Relaxed structures: EuGaAl3

Biaxial strain was applied to EuGaAl3 in the (001) plane. Positive strain is tensile. The atoms and the rest of the lattice relaxed, so that the only stress is the imposed one.

EuGaAl3 (I-4m2), -2% biaxial strain in the (001) plane, spin-polarized, relaxed in PBEsol (VASP):
{"group": "I-4m2", "cell": {"a": 4.226, "c": 11.097}, "sites": [["Al", "2c", 0, 0.5, 0.25], ["Al", "4e", 0, 0, 0.3869], ["Eu", "2a", 0, 0, 0], ["Ga", "2d", 0, 0.5, 0.75]]}

EuGaAl3 (I-4m2), -1% biaxial strain in the (001) plane, spin-polarized, relaxed in PBEsol (VASP):
{"group": "I-4m2", "cell": {"a": 4.269, "c": 11.006}, "sites": [["Al", "2c", 0, 0.5, 0.25], ["Al", "4e", 0, 0, 0.3859], ["Eu", "2a", 0, 0, 0], ["Ga", "2d", 0, 0.5, 0.75]]}

EuGaAl3 (I-4m2), +1% biaxial strain in the (001) plane, spin-polarized, relaxed in PBEsol (VASP):
{"group": "I-4m2", "cell": {"a": 4.356, "c": 10.831}, "sites": [["Al", "2c", 0, 0.5, 0.25], ["Al", "4e", 0, 0, 0.384], ["Eu", "2a", 0, 0, 0], ["Ga", "2d", 0, 0.5, 0.75]]}

EuGaAl3 (I-4m2), +2% biaxial strain in the (001) plane, spin-polarized, relaxed in PBEsol (VASP):
{"group": "I-4m2", "cell": {"a": 4.399, "c": 10.747}, "sites": [["Al", "2c", 0, 0.5, 0.25], ["Al", "4e", 0, 0, 0.3831], ["Eu", "2a", 0, 0, 0], ["Ga", "2d", 0, 0.5, 0.75]]}

EuGaAl3 (I-4m2), +2% biaxial strain in the (001) plane, other dimensions held, spin-polarized, relaxed in PBEsol (VASP):
{"group": "I-4m2", "cell": {"a": 4.399, "c": 10.916}, "sites": [["Al", "2c", 0, 0.5, 0.25], ["Al", "4e", 0, 0, 0.3837], ["Eu", "2a", 0, 0, 0], ["Ga", "2d", 0, 0.5, 0.75]]}
